Relaxed structures: SiO2

One point defect at a time was put into SiO2: O vacancy (site 3 of 3); Si vacancy. The perfect cell has 48 atoms. Its lattice was held, and the atoms relaxed.

A neutral O vacancy (site 3 of 3) in SiO2 (Ima2), 48-atom cell, relaxed in PBEsol:
{"group": "Cm", "cell": {"a": 10.246, "b": 19.753, "c": 9.986, "beta": 120.87}, "sites": [["O", "2a", 0.0946, 0.5, 0.3996], ["O", "2a", 0.1673, 0.5, 0.0788], ["O", "2a", 0.1928, 0, 0.0877], ["O", "4b", 0.0837, 0.341, 0.7051], ["O", "4b", 0.0888, 0.4032, 0.2095], ["O", "4b", 0.0936, 0.251, 0.9062], ["O", "4b", 0.0963, 0.1508, 0.7294], ["O", "4b", 0.1016, 0.0815, 0.2362], ["O", "4b", 0.1372, 0.1275, 0.0093], ["O", "4b", 0.152, 0.1078, 0.5167], ["O", "4b", 0.1537, 0.3706, 0.4927], ["O", "4b", 0.163, 0.3752, 0.9971], ["O", "4b", 0.1746, 0.2421, 0.5862], ["O", "4b", 0.3672, 0.3369, 0.7764], ["O", "4b", 0.3738, 0.4149, 0.2849], ["O", "4b", 0.3762, 0.0945, 0.2829], ["O", "4b", 0.3769, 0.1535, 0.7849], ["Si", "4b", 0.0485, 0.1729, 0.8545], ["Si", "4b", 0.051, 0.0614, 0.3616], ["Si", "4b", 0.0535, 0.3288, 0.8478], ["Si", "4b", 0.0539, 0.4207, 0.3471], ["Si", "4b", 0.1942, 0.3218, 0.6388], ["Si", "4b", 0.1989, 0.4229, 0.1432], ["Si", "4b", 0.1994, 0.1643, 0.652], ["Si", "4b", 0.2017, 0.0761, 0.1538]]}

A neutral Si vacancy in SiO2 (Ima2), 48-atom cell, spin-polarized, relaxed in PBEsol:
47
Lattice="-8.5717 -5.1232 0 -8.5717 5.1232 0 0 -5.1232 -9.8767" pbc="T T T"
O -8.329 -5.377 -9.814
O -8.297 -0.254 -9.606
O -10.207 -8.741 -9.256
O -10.201 -3.603 -9.265
O -10.781 -6.172 -9.23
O -10.814 -1.063 -9.211
Si -11.387 -7.656 -9.015
Si -11.417 -2.558 -9.044
Si -9.633 -5.076 -8.908
Si -1.111 -5.088 -8.822
O -12.122 -2.769 -7.592
O -3.447 -2.692 -7.529
O -9.236 -5.137 -7.329
O -9.436 -0.017 -7.213
Si -11.819 -2.616 -6.004
Si -3.161 -2.481 -5.946
Si -9.911 -5.04 -5.848
Si -10.175 -0.02 -5.761
O -11.06 -6.162 -5.682
O -11.443 -1.057 -5.717
O -10.585 -3.584 -5.603
O -2.168 -3.656 -5.424
O -13.144 -2.987 -5.157
O -4.58 -2.505 -5.18
O -8.793 -5.288 -4.722
O -9.303 -0.717 -4.57
O -6.647 -3.832 -4.314
O -15.055 -1.348 -4.347
O -6.74 -1.18 -4.212
O -6.844 1.159 -4.152
Si -5.742 -2.511 -4.063
Si -14.288 -2.749 -4.037
Si -7.408 -5.205 -3.915
O -13.605 -2.671 -2.569
O -5.065 -2.585 -2.596
O -7.583 -0.05 -2.488
O -7.731 -5.25 -2.323
Si -5.38 -2.537 -1.007
Si -5.365 2.595 -0.987
Si -7.061 0.033 -0.904
Si -15.702 0.015 -0.817
O -6.51 -3.626 -0.598
O -14.504 -1.059 -0.614
O -5.913 -1.066 -0.589
O -6.486 1.506 -0.557
O -12.553 2.292 -0.273
O -12.559 -2.793 -0.207
